Relaxed structures: CuAl4

Superlattices of CuAl4 and CuRu4 were built with (010) interfaces. Each has n planes of Al and then n of Ru, and n was varied. Indices refer to the conventional cell of the ordered crystal (C2/m). On the cubic axes of the simpler crystal in which Al and Cu aren't told apart, (010) is of the type {110}. Each stands free: its atoms and lattice relaxed, so the two kinds of layer share one in-plane lattice. The two pure crystals are given unstrained, in the same structure.

CuAl4 (C2/m), relaxed in r2SCAN (VASP):
{"group": "C2/m", "cell": {"a": 9.178, "b": 2.777, "c": 6.823, "beta": 120.98}, "sites": [["Al", "4i", 0.0904, 0.5, 0.3861], ["Al", "4i", 0.2152, 0, 0.8071], ["Cu", "2a", 0, 0, 0]]}

CuAl4 (C2/m), relaxed in PBEsol (VASP):
{"group": "C2/m", "cell": {"a": 9.231, "b": 2.782, "c": 6.864, "beta": 121.31}, "sites": [["Al", "4i", 0.0892, 0.5, 0.3842], ["Al", "4i", 0.217, 0, 0.8078], ["Cu", "2a", 0, 0, 0]]}

CuAl2Ru2 (P4/m), 1 + 1 superlattice, relaxed in PBEsol (VASP):
{"group": "P4/m", "cell": {"a": 6.55, "c": 3.042}, "sites": [["Al", "4k", 0.103, 0.318, 0.5], ["Cu", "1a", 0, 0, 0], ["Cu", "1d", 0.5, 0.5, 0.5], ["Ru", "4j", 0.2011, 0.6165, 0]]}

CuAl2Ru2 (P2/c), 2 + 2 superlattice, relaxed in PBEsol (VASP):
{"group": "P2/c", "cell": {"a": 6.585, "b": 5.284, "c": 9.004, "beta": 121.5}, "sites": [["Al", "4g", 0.1916, 0.1467, 0.5518], ["Al", "4g", 0.3881, 0.1241, 0.3464], ["Cu", "2e", 0, 0.128, 0.75], ["Cu", "2e", 0, 0.3898, 0.25], ["Ru", "4g", 0.2147, 0.3577, 0.0654], ["Ru", "4g", 0.412, 0.3627, 0.8644]]}

CuRu4 (C2/m), relaxed in PBEsol (VASP):
{"group": "C2/m", "cell": {"a": 8.782, "b": 2.658, "c": 6.444, "beta": 119.44}, "sites": [["Cu", "2a", 0, 0, 0], ["Ru", "4i", 0.0982, 0.5, 0.4011], ["Ru", "4i", 0.1946, 0, 0.7956]]}
